Relaxed structures: Li6UO6

Films of Li6UO6 with (10-11) faces were cut to different thicknesses. Each has the bulk's composition, and bare surfaces. The in-plane lattice was held at the bulk's, and all atoms relaxed.

Li6UO6 (R-3m), relaxed in r2SCAN+SOC:
{"group": "R-3m", "cell": {"a": 8.36, "c": 7.348}, "sites": [["Li", "18f", 0, 0.3551, 0], ["O", "18h", 0.0856, 0.5428, 0.8123], ["U", "3a", 0, 0, 0]]}

The (10-11) surface of Li6UO6 (R-3m), 5.2 Å film, relaxed in r2SCAN+SOC:
13
Lattice="5.4127 -0.0034 0 -1.0403 5.3118 0 0 0 16.6569" pbc="T T F"
Li 4.095 0.906 6.613
Li 0.105 4.192 6.613
O 2.325 0.354 6.964
O -0.098 2.35 6.964
O 4.115 4.996 7.758
U 1.036 1.258 8.328
Li 4.146 3.151 8.328
Li 2.298 4.673 8.328
O 2.329 2.828 8.899
O 2.17 0.166 9.693
O -0.253 2.162 9.693
Li 3.391 1.606 10.044
Li 0.927 3.635 10.044

The (10-11) surface of Li6UO6 (R-3m), 10.3 Å film, relaxed in r2SCAN+SOC:
26
Lattice="5.4127 -0.0034 0 -1.0403 5.3118 0 0 0 21.8153" pbc="T T F"
Li 4.087 0.907 6.618
Li 0.107 4.185 6.618
O 2.329 0.341 6.967
O -0.112 2.351 6.967
O 4.12 5.002 7.753
U 1.037 1.259 8.31
Li 4.158 3.153 8.357
Li 2.298 4.685 8.357
O 2.326 2.824 8.848
O 2.136 0.168 9.72
O -0.244 2.129 9.72
Li 3.319 1.71 10.164
Li 1.042 3.585 10.164
Li 2.066 0.189 11.651
Li -0.211 2.064 11.651
O 3.353 1.645 12.096
O 0.972 3.606 12.096
O 0.783 0.95 12.968
Li 4.363 0.617 13.459
U 2.072 2.515 13.505
Li -0.23 4.401 13.459
O 3.36 4.08 14.063
O 3.22 1.422 14.848
O 0.779 3.433 14.848
Li 4.435 2.863 15.197
Li 1.961 4.901 15.197

The (10-11) surface of Li6UO6 (R-3m), 15.5 Å film, relaxed in r2SCAN+SOC:
39
Lattice="5.4127 -0.0034 0 -1.0403 5.3118 0 0 0 26.9737" pbc="T T F"
Li 4.083 0.902 6.617
Li 0.103 4.18 6.617
O 2.326 0.336 6.966
O -0.115 2.347 6.966
O 4.117 4.998 7.752
U 1.033 1.254 8.309
Li 4.154 3.148 8.356
Li 2.294 4.68 8.356
O 2.322 2.819 8.849
O 2.133 0.163 9.718
O -0.249 2.125 9.718
Li 3.318 1.7 10.162
Li 1.033 3.582 10.162
Li 2.066 0.181 11.652
Li -0.218 2.062 11.652
O 3.355 1.632 12.096
O 0.958 3.606 12.096
O 0.787 0.956 12.961
Li 4.363 0.629 13.487
U 2.072 2.516 13.487
Li -0.219 4.403 13.487
O 3.357 4.076 14.012
O 3.186 1.426 14.878
O 0.789 3.4 14.878
Li 4.363 2.97 15.321
Li 2.079 4.851 15.321
Li 3.112 1.45 16.812
Li 0.827 3.332 16.812
O 4.393 2.907 17.255
O 2.012 4.869 17.255
O 1.823 2.213 18.125
Li 1.85 0.352 18.618
Li -0.009 1.883 18.618
U 3.112 3.778 18.664
O 0.028 0.034 19.222
O 4.26 2.685 20.007
O 1.819 4.695 20.007
Li 4.041 0.852 20.357
Li 0.062 4.13 20.357
